Crystal record: Co5TlF12 (Cmmm)

The starting structure is that of LiCu5F12 (Cmmm), with Cu replaced by Co, and Li replaced by Tl.

VASP relaxed the atoms and the lattice in PBE+U, with PBE PAW potentials (F, Co, Tl_d), a 520 eV cutoff, Gaussian smearing of 0.05 eV, U = 3.32 eV on Co d and 5×5×2 k-points along the computed cell's own vectors. r2SCAN was run once at that geometry, with no U, from the same starting spins. The spins are collinear and spin–orbit coupling is left out, so no moment has an orbital part. An atom's moment is the part within a sphere round it, so the atoms' moments needn't add up to the cell's. In a test, such moments on V to Ni lay typically 0.2 to 0.4 μB from measured ordered moments. In a test, a search of spin orders like the one below ended with antiparallel spins for three in four known antiferromagnets, and with parallel ones for seven in eight ferromagnets.

Computing times, on virtual CPUs of a shared Intel Xeon server
Method | k-points | Work | Runs | Total CPU time
PBE+U (VASP) | 5×5×2 | 1 cell of 18 atoms, relaxed | 14 | 19 h
r2SCAN (VASP) | 5×5×2 | 1 cell of 18 atoms, fixed geometry | 1 | 2 h
A total includes any relaxation, mostly from another method's geometry, and further runs for band edges, spin states, other properties or references, whose cells and meshes can differ.

In a metal, r2SCAN tends to overstate moments. The PBE+U formation energy is against the pure elements, each relaxed by the same method but with no U on Co. It includes the fitted corrections of Wang et al. (2021) that the Materials Project uses: −0.462 eV for each F and −1.638 eV for each Co. In a test on known compounds, such values lay typically 0.05 eV per atom from measured enthalpies, and over 0.18 in one case of ten. It doesn't show whether the crystal is stable against other compounds.

The crystal is orthorhombic, Cmmm (No. 65), with a = 6.853 Å, b = 6.946 Å, c = 9.946 Å. These and the sites are of the conventional cell, and the computed one has 18 atoms.

Element | Site | Position | Spin moment in PBE+U (μB) | Spin moment in r2SCAN (μB)
F | 4h | 0.1967, 0, 1/2 | −0.03 | −0.03
F | 8o | 0.2082, 0, 0.1951 | −0.02 | −0.02
F | 8n | 0, 0.3038, 0.3412 | 0.02 | 0.03
F | 4i | 0, 0.3320, 0 | 0.00 | 0.01
Co | 4k | 0, 0, 0.3439 | −2.79 | −2.77
Co | 4l | 0, 1/2, 0.1801 | 2.78 | 2.76
Co | 2c | 0, 1/2, 1/2 | 2.79 | 2.76
Tl | 2a | 0, 0, 0 | −0.17 | −0.19

Net spin moment of the 18-atom cell: PBE+U gives 2.56 μB, r2SCAN gives 2.54 μB
Formation energy: PBE+U gives −2.273 eV/atom
Volume: PBE+U gives 13.15 Å³ per atom

In PBE+U the state given has antiparallel spins that don't cancel, and no gap or one of under 0.1 eV. Its spins started with sizes of 4 μB on Co. The crystal was first relaxed from a start with parallel spins, and two other patterns of signs were then tried at that geometry. The lower lay 20 meV per atom of Co below the first state, so it was relaxed in its turn and is the one given. The first had parallel spins, with a net moment of 14.58 μB for this cell. An order that wasn't tried may lie lower. The relaxation kept the symmetry of the atoms and their starting spins. Any distortions of under 0.02 Å were then averaged out.